Triclinic Ba4Sn2SeS7 from first principles

This crystal was modelled from Ba2SiSe4 (P21/m) by replacing 87.5% of the Se by S in an ordered pattern, then replacing Si by Sn.

Method
r2SCAN: meta-GGA DFT (our DFT code), gave the structure
HSE06: hybrid DFT (our DFT code), at the r2SCAN geometry
PBEsol: plane-wave DFT (our DFT code), relaxed for itself

Computing times, on virtual CPUs of a shared AMD EPYC server
Method | k-points | One run
r2SCAN (our DFT code) | 4×4×3 | 2.6 min on 1 CPU
PBEsol (our DFT code) | 4×4×3 | 95 s on 1 CPU
SCAN (VASP) | 4×4×3 | not given
RS-DDH (our DFT code) | 2×2×2 | 76 s on 1 CPU
HSE06 (our DFT code) | 3×3×2 | 90 s on 2 CPUs
One run is the wall time to compute the 14-atom cell from scratch, at fixed geometry with those k-points, plus any analysis of its bands, orbitals and charges, which differs between methods. One run of RS-DDH (our DFT code) leaves out the run for its permittivity. Semilocal runs correct the energies, forces and stresses of HSE06 (our DFT code) for a coarse k-mesh, and a single run's time leaves them out.

The formation energy's elemental references include the S8 molecule. The HSE06 k-mesh is coarse, which can put its gap about 0.05 eV off.

Structure
The crystal is triclinic (P1). Its primitive cell in extended XYZ format, in Å:
14
Lattice="7.1947 0.0387 0.1191 0.0358 7.1671 0.0186 -2.9522 0.0044 8.3132" pbc="T T T"
Sn 4.945 1.801 1.766
Sn -0.679 5.411 6.686
S 3.008 1.655 3.155
S 1.249 5.215 5.287
S 1.504 1.521 7.751
S 2.775 5.103 0.69
S 6.278 3.724 2.245
S 4.99 3.689 6.212
S -2.066 0.144 6.176
Se -0.584 7.116 2.303
Ba 1.411 1.976 0.44
Ba 2.869 5.547 7.969
Ba 0.278 2.021 4.786
Ba 3.969 5.549 3.69

Ba has 6 S at 3.15 to 3.44 and 1 Se at 3.30 to 3.41 Å.

Properties
Property | Method and value
Band gap (eV) | r2SCAN gives 2.56, HSE06 gives 3.12, PBEsol gives 1.94
Formation energy (eV/atom) | r2SCAN gives −1.686, PBEsol gives −1.463
Volume per atom (Å³) | r2SCAN gives 30.80, PBEsol gives 29.34
Mean static permittivity | r2SCAN gives 13.0, PBEsol gives 13.4
Bulk modulus (GPa) | PBEsol gives 27
Harmonic-mean electron mass (m_e) | r2SCAN gives 0.530, HSE06 gives 0.464, PBEsol gives 0.449

In r2SCAN the gap is direct; the valence edge is mainly S p and Se p.

Stability
At 0 K, r2SCAN finds no imaginary vibration at the zone centre.